Crystal record: La3Y2Ta2O12 (Cm)

This crystal was modelled from La5Ta2O12 (C2/m) by replacing 40% of the La by Y in an ordered pattern.

Method
The geometry is from r2SCAN (500 eV cutoff) under symmetry constraints. Values from PBEsol and the machine-learned potential SevenNet-l3i5 follow a separate relaxation.

Computing times, on virtual CPUs of a shared AMD EPYC server
Method | k-points | One run
r2SCAN | 6×6×5 | 3.7 min on 1 CPU
PBEsol | 6×6×5 | 2.5 min on 1 CPU
r2SCAN+D3(BJ)-ATM | 6×6×5 | 2.4 min on 1 CPU
HISS+SOC | 6×6×5 | 13 min on 16 CPUs
HSE06 | 6×6×5 | 1.7 min on 12 CPUs
SevenNet-l3i5 | n/a | under 1 s on 1 CPU
One run is the wall time to compute the 19-atom cell from scratch, at fixed geometry with those k-points, plus any analysis of its bands, orbitals and charges, which differs between methods.

The density of states is a broadened average over interpolated bands, and can be 20% or more from the value at the Fermi level itself. A review of the runs doubts the band gap and density of states, as a missing or small moment may come from starting with too little spin, or none.

Structure
data_La3Y2Ta2O12
_symmetry_space_group_name_H-M 'Cm'
_symmetry_Int_Tables_number 8
_cell_length_a 12.669
_cell_length_b 6.033
_cell_length_c 7.633
_cell_angle_alpha 90
_cell_angle_beta 107.1
_cell_angle_gamma 90
loop_
_atom_site_label
_atom_site_fract_x
_atom_site_fract_y
_atom_site_fract_z
O1 0.0005 0 0.3084
O2 0.0084 0 0.6905
O3 0.5028 0 0.3164
O4 0.4981 0 0.6746
O5 0.3499 0.2576 0.9284
O6 0.1475 0.2508 0.0866
O7 0.3394 0.2494 0.4176
O8 0.1612 0.2698 0.5698
Y1 0.9991 0 0.0037
La1 0.693 0 0.8657
La2 0.3027 0 0.1428
Y2 0.6898 0 0.3309
La3 0.308 0 0.6704
Ta1 0.0009 0.2378 0.496

Properties
Formation energy (eV/atom): r2SCAN gives −3.566, PBEsol gives −3.355, SevenNet-l3i5 gives −3.296
Volume per atom (Å³): r2SCAN gives 14.67, PBEsol gives 14.38, SevenNet-l3i5 gives 14.96
Bulk modulus (GPa): PBEsol gives 149, SevenNet-l3i5 gives 139
Density of states within 0.4 eV of E_F (states/eV per atom): r2SCAN gives 0.10, PBEsol gives 0.10

It has no band gap in r2SCAN, and the states at the Fermi level are mainly Ta d. It has none in HISS+SOC or HSE06 either.

Stability
At 0 K, r2SCAN finds no imaginary vibration at the zone centre. Its r2SCAN energy of mixing from La5Ta2O12 and Y5Ta2O12 in the C2/m structure is +26 meV/atom.